Relaxed structures: PbF2

In PbF2, every F atom was replaced by H, Cl or Br. Each began in the structure of PbF2, and the atoms and the lattice relaxed within its symmetry.

PbF2 (P41212), relaxed in PBEsol (GPAW):
{"group": "P4_12_12", "cell": {"a": 5.142, "c": 8.035}, "sites": [["F", "8b", 0.1365, 0.2377, 0.1984], ["Pb", "4a", 0.0375, 0.0375, 0.5]]}

PbF2 (P41212), relaxed in LAK (VASP):
{"group": "P4_12_12", "cell": {"a": 5.128, "c": 8.216}, "sites": [["F", "8b", 0.1285, 0.2436, 0.1969], ["Pb", "4a", 0.043, 0.043, 0.5]]}

PbF2 (P41212), relaxed in LDA (CP2K):
{"group": "P4_12_12", "cell": {"a": 4.975, "c": 7.947}, "sites": [["F", "8b", 0.1288, 0.2429, 0.1971], ["Pb", "4a", 0.0429, 0.0429, 0.5]]}

PbH2 (P41212), relaxed in r2SCAN (VASP):
{"group": "P4_12_12", "cell": {"a": 4.984, "c": 8.365}, "sites": [["H", "8b", 0.139, 0.2852, 0.148], ["Pb", "4a", 0.0132, 0.0132, 0]]}

PbH2 (P41212), relaxed in PBEsol (GPAW):
{"group": "P4_12_12", "cell": {"a": 4.861, "c": 8.07}, "sites": [["H", "8b", 0.1386, 0.2694, 0.1587], ["Pb", "4a", 0.001, 0.001, 0.5]]}

PbH2 (P41212), relaxed in LAK (VASP):
{"group": "P4_12_12", "cell": {"a": 5.129, "c": 8.592}, "sites": [["H", "8b", 0.142, 0.2817, 0.1482], ["Pb", "4a", 0.0175, 0.0175, 0]]}

PbH2 (P41212), relaxed in LDA (CP2K):
{"group": "P4_12_12", "cell": {"a": 4.76, "c": 7.939}, "sites": [["H", "8b", 0.1363, 0.2779, 0.1535], ["Pb", "4a", 0.0037, 0.0037, 0]]}

PbCl2 (P42/mnm), relaxed in r2SCAN (VASP):
{"group": "P4_2/mnm", "cell": {"a": 6.746, "c": 4.43}, "sites": [["Cl", "4g", 0.1972, 0.1972, 0.5], ["Pb", "2a", 0, 0, 0]]}

PbCl2 (P42/mnm), relaxed in LAK (VASP):
{"group": "P4_2/mnm", "cell": {"a": 6.798, "c": 4.512}, "sites": [["Cl", "4g", 0.1967, 0.1967, 0.5], ["Pb", "2a", 0, 0, 0]]}

PbCl2 (P42/mnm), relaxed in LDA (CP2K):
{"group": "P4_2/mnm", "cell": {"a": 6.565, "c": 4.319}, "sites": [["Cl", "4g", 0.1973, 0.1973, 0.5], ["Pb", "2a", 0, 0, 0]]}

PbBr2 (P42/mnm), relaxed in r2SCAN (VASP):
{"group": "P4_2/mnm", "cell": {"a": 7.115, "c": 4.574}, "sites": [["Br", "4g", 0.1988, 0.1988, 0.5], ["Pb", "2a", 0, 0, 0]]}

PbBr2 (P42/mnm), relaxed in LAK (VASP):
{"group": "P4_2/mnm", "cell": {"a": 7.188, "c": 4.669}, "sites": [["Br", "4g", 0.1984, 0.1984, 0.5], ["Pb", "2a", 0, 0, 0]]}

PbBr2 (P42/mnm), relaxed in LDA (CP2K):
{"group": "P4_2/mnm", "cell": {"a": 6.917, "c": 4.474}, "sites": [["Br", "4g", 0.1984, 0.1984, 0.5], ["Pb", "2a", 0, 0, 0]]}
